Relaxed structures: Mg3Cd3Zn2O8

One point defect at a time was put into Mg3Cd3Zn2O8: O vacancy (next to 2 Mg and 4 Zn); Zn-on-Mg antisite (site 2 of 3); Mg-on-Cd antisite (site 1 of 2). The perfect cell has 32 atoms. Its lattice was held, and the atoms relaxed.

Mg3Cd3Zn2O8 (Amm2), relaxed in PBEsol:
{"group": "Amm2", "cell": {"a": 3.141, "b": 6.317, "c": 17.679}, "sites": [["Cd", "2b", 0.5, 0, 0.6285], ["Cd", "4d", 0, 0.2478, 0.9992], ["Mg", "2b", 0.5, 0, 0.1358], ["Mg", "2b", 0.5, 0, 0.3684], ["Mg", "2b", 0.5, 0, 0.87], ["O", "2b", 0.5, 0, 0.2521], ["O", "2b", 0.5, 0, 0.4913], ["O", "2b", 0.5, 0, 0.7545], ["O", "2b", 0.5, 0, 0.994], ["O", "4d", 0, 0.2261, 0.1335], ["O", "4d", 0, 0.2497, 0.3673], ["Zn", "4d", 0, 0.248, 0.2526]]}

A neutral O vacancy (next to 2 Mg and 4 Zn) in Mg3Cd3Zn2O8 (Amm2), 32-atom cell, relaxed in PBEsol:
31
Lattice="-6.2824 0 0 0 -6.3167 0 3.1412 -3.1584 8.8394" pbc="T T T"
Mg -1.574 -6.316 2.197
Cd -1.567 -3.158 2.284
Cd -4.729 -3.136 2.293
Mg -4.705 -6.322 2.423
O -3.117 -4.924 2.363
O 0.006 -4.91 2.367
O -3.131 -1.434 2.358
O -0.012 -1.419 2.353
Zn -3.145 -7.85 4.459
Zn -0.306 -7.508 4.459
O -4.685 -6.356 4.46
Zn -3.156 -4.711 4.459
Zn 0.054 -4.651 4.46
O -4.604 -3.26 4.499
O -1.553 -3.328 4.497
O -3.132 -7.931 6.49
O -0.003 -7.907 6.471
Mg 1.577 -6.322 6.507
O -3.091 -4.831 6.495
O 0.025 -4.772 6.494
Mg -1.56 -3.171 6.521
Mg 1.552 -3.123 6.507
Mg -1.581 -6.317 6.609
O -1.564 -6.331 8.706
O 1.576 -6.334 8.673
O -1.564 -3.171 8.671
Cd -3.128 -7.918 8.83
Cd -0.004 -7.914 8.825
Cd -3.135 -4.735 8.814
Cd 0.002 -4.739 8.818
O 1.574 -3.165 8.818

A neutral Zn-on-Mg antisite (site 2 of 3) in Mg3Cd3Zn2O8 (Amm2), 32-atom cell, relaxed in PBEsol:
32
Lattice="-6.2824 0 0 0 -6.3167 0 3.1412 -3.1584 8.8394" pbc="T T T"
Cd -4.712 -3.158 2.27
Cd -1.571 -3.158 2.269
Mg -4.712 -6.317 2.396
Mg -1.571 -6.317 2.422
O -3.141 -4.888 2.36
O 0 -4.888 2.36
O -3.141 -1.429 2.36
O 0 -1.429 2.36
Zn -3.14 -7.882 4.47
Zn -0.001 -7.882 4.47
O -1.571 -6.317 4.456
O 1.571 -6.317 4.455
Zn -3.14 -4.752 4.47
Zn -0.001 -4.752 4.47
O -1.571 -3.158 4.498
O 1.571 -3.158 4.52
O -3.118 -7.87 6.493
O -0.023 -7.87 6.493
Mg -1.571 -6.317 6.515
Mg 1.571 -6.317 6.512
O -3.118 -4.763 6.493
O -0.023 -4.763 6.493
Mg -1.571 -3.158 6.539
Zn 1.571 -3.158 6.55
O -1.571 -6.317 8.707
O 1.571 -6.317 8.686
O -1.571 -3.158 8.74
O 1.571 -3.158 8.692
Cd -3.142 -7.91 8.817
Cd 0.001 -7.91 8.817
Cd -3.142 -4.723 8.817
Cd 0.001 -4.723 8.817

A neutral Mg-on-Cd antisite (site 1 of 2) in Mg3Cd3Zn2O8 (Amm2), 32-atom cell, relaxed in PBEsol:
32
Lattice="-6.2824 0 0 0 -6.3167 0 3.1412 -3.1584 8.8394" pbc="T T T"
O -3.141 -4.881 2.221
Cd -4.702 -3.167 2.258
Cd -1.58 -3.167 2.258
O 0 -1.426 2.32
Mg -4.7 -6.303 2.367
Mg -1.583 -6.303 2.367
O 0 -4.887 2.375
O -3.141 -1.426 2.376
Zn -3.141 -7.883 4.465
Zn 0 -7.884 4.484
O -1.576 -6.308 4.457
O 1.576 -6.308 4.457
Zn -3.141 -4.755 4.463
Zn 0 -4.752 4.466
O -1.572 -3.157 4.507
O 1.572 -3.157 4.507
O -3.141 -7.89 6.495
Mg -1.562 -6.326 6.536
Mg 1.562 -6.326 6.536
O -3.141 -4.739 6.534
O 0 -4.743 6.496
O 0 -7.898 6.576
Mg -1.562 -3.149 6.561
Mg 1.562 -3.149 6.561
O -1.496 -9.401 8.746
O 1.496 -9.401 8.746
O -1.489 -6.4 8.699
O 1.489 -6.4 8.699
Cd -3.141 -7.909 8.833
Mg 0 -7.925 8.766
Cd -3.141 -4.72 8.822
Cd 0 -4.726 8.834
